La3CrPbO8 (Cmcm)

The starting structure is that of La3PbVO8 (Cmcm), with V replaced by Cr.

Method
VASP relaxed the atoms and the lattice in PBE+U, with PBE PAW potentials (O, Cr_pv, La, Pb_d), a 520 eV cutoff, Gaussian smearing of 0.05 eV, U = 3.7 eV on Cr d and 4×4×3 k-points along the computed cell's own vectors. r2SCAN was run once at that geometry, with no U, from the same starting spins. Its potential for Cr has the 3p shell in the core. The spins are collinear and spin–orbit coupling is left out, so no moment has an orbital part. An atom's moment is the part within a sphere round it, so the atoms' moments needn't add up to the cell's. In a test, such moments on V to Ni lay typically 0.2 to 0.4 μB from measured ordered moments. In a test, a search of spin orders like the one below ended with antiparallel spins for three in four known antiferromagnets, and with parallel ones for seven in eight ferromagnets.

Computing times, on virtual CPUs of a shared Intel Xeon server
Method | k-points | Work | Runs | Total CPU time
PBE+U (VASP) | 4×4×3 | 1 cell of 26 atoms, relaxed | 3 | 3.8 h
r2SCAN (VASP) | 4×4×3 | 1 cell of 26 atoms, fixed geometry | 1 | 3.7 h
A total includes any relaxation, mostly from another method's geometry, and further runs for band edges, spin states, other properties or references, whose cells and meshes can differ.

The PBE+U formation energy is against the pure elements, each relaxed by the same method but with no U on Cr. It includes the fitted corrections of Wang et al. (2021) that the Materials Project uses: −0.687 eV for each O and −1.999 eV for each Cr. In a test on known compounds, such values lay typically 0.05 eV per atom from measured enthalpies, and over 0.18 in one case of ten. It doesn't show whether the crystal is stable against other compounds.

Structure
The crystal is orthorhombic, Cmcm (No. 63), with a = 5.883 Å, b = 18.207 Å, c = 7.962 Å. These and the sites are of the conventional cell, and the computed one has 26 atoms.

Element | Site | Position | Spin moment in PBE+U (μB) | Spin moment in r2SCAN (μB)
O | 8f | 0, 0.7357, 0.0702 | −0.05 | −0.04
O | 8e | 0.2421, 0, 0 | 0.00 | 0.00
O | 8g | 0.2513, 0.3837, 1/4 | 0.00 | 0.00
O | 8g | 0.2649, 0.1258, 1/4 | 0.01 | 0.03
Cr | 4c | 0, 0.6865, 1/4 | 1.04 | 0.97
La | 4c | 0, 0.4943, 1/4 | 0.00 | 0.00
La | 8f | 0, 0.1027, 0.5106 | 0.00 | 0.00
Pb | 4c | 0, 0.2917, 1/4 | 0.00 | 0.01

Results
Net spin moment of the 26-atom cell: PBE+U gives 2.00 μB, r2SCAN gives 2.00 μB
Formation energy: PBE+U gives −3.042 eV/atom
Volume: PBE+U gives 16.40 Å³ per atom

In PBE+U the state given has parallel spins, and a gap at the computed k-points. Its spins started with sizes of 4 μB on Cr. The crystal was first relaxed from a start with parallel spins, and one other pattern of signs was then tried at that geometry. The first state is the one given. The other had antiparallel spins that cancel, and lay within 1 meV per atom of Cr of it, above or below. So small a difference leaves the true order open. The relaxation kept the symmetry of the atoms and their starting spins. Any distortions of under 0.02 Å were then averaged out.